Crystal record: TiCo3Pt5 (Imm2)

This crystal was modelled from TiNi8 (I4/mmm) by replacing 37.5% of the Ni by Co in an ordered pattern, then replacing Ni by Pt.

r2SCAN: meta-GGA DFT (VASP), gave the structure
PBEsol: plane-wave DFT (VASP), relaxed for itself
SevenNet-l3i5: machine-learned potential, relaxed for itself
OFR2: meta-GGA DFT (VASP), at the r2SCAN geometry

Computing times, on virtual CPUs of a shared Intel Xeon server
Method | k-points | One run
r2SCAN (VASP) | 9×9×9 | not given
PBEsol (VASP) | 9×9×9 | not given
OFR2 (VASP) | 9×9×9 | not given
SevenNet-l3i5 | n/a | 1.1 s on 1 CPU
PBEsol+DMFT (w2dynamics) | 10×10×10 | 12 min on 16 CPUs
One run is the wall time to compute the 9-atom cell from scratch, at fixed geometry with those k-points, plus any analysis of its bands, orbitals and charges, which differs between methods. DMFT's k-points and times are for primitive cells, which can have fewer atoms, and one run covers its bands and all the iterations of its loop.

r2SCAN tends to overstate a metal's moments. OFR2 is an orbital-free form of r2SCAN, made for metals, which takes the density's Laplacian in place of the kinetic energy density. The density of states is a broadened average over interpolated bands, and can be 20% or more from the value at the Fermi level itself. The spins were started parallel, and another order may lie lower.

The crystal is orthorhombic (Imm2). Its primitive cell in fractional coordinates:
a, b, c = 6.071, 6.071, 6.071 Å; α, β, γ = 95.74°, 95.51°, 143.5°
Ti 0.0006 0 0.0006
Co 0.3336 0.3377 0.6714
Co 0.3336 0.6623 0.9959
Co 0.3364 0 0.3364
Pt 0.6643 0.6641 0.3285
Pt 0.6643 0.3359 0.0002
Pt 0.9932 0.3309 0.3241
Pt 0.9932 0.6691 0.6623
Pt 0.6806 0 0.6806

Formation energy (eV/atom): r2SCAN gives −0.406, PBEsol gives −0.337, SevenNet-l3i5 gives −0.382
Spin moment per atom (μB): r2SCAN gives 0.68, PBEsol gives 0.58, OFR2 gives 0.62
Volume per atom (Å³): r2SCAN gives 14.04, PBEsol gives 13.52, SevenNet-l3i5 gives 14.12
Bulk modulus (GPa): SevenNet-l3i5 gives 211
Density of states at E_F (states/eV per atom): r2SCAN gives 0.60, PBEsol gives 1.14, OFR2 gives 0.82

It has no band gap in r2SCAN, and the states at the Fermi level are mainly Co d and Pt d. Dynamical mean-field theory (PBEsol+DMFT in w2dynamics; U = 7.3 eV and J = 0.88 eV on Co d; U = 3.7 eV and J = 0.57 eV on Ti d) describes the paramagnet at 600 K. Such results depend on U and J. The paramagnet is a metal whose quasiparticles are damped, so its mass enhancement is rough. It has a mass enhancement of 2.6 and unscreened d moments of up to 1.2 μB.

At 0 K, SevenNet-l3i5 finds no imaginary vibration in a supercell of 72 atoms.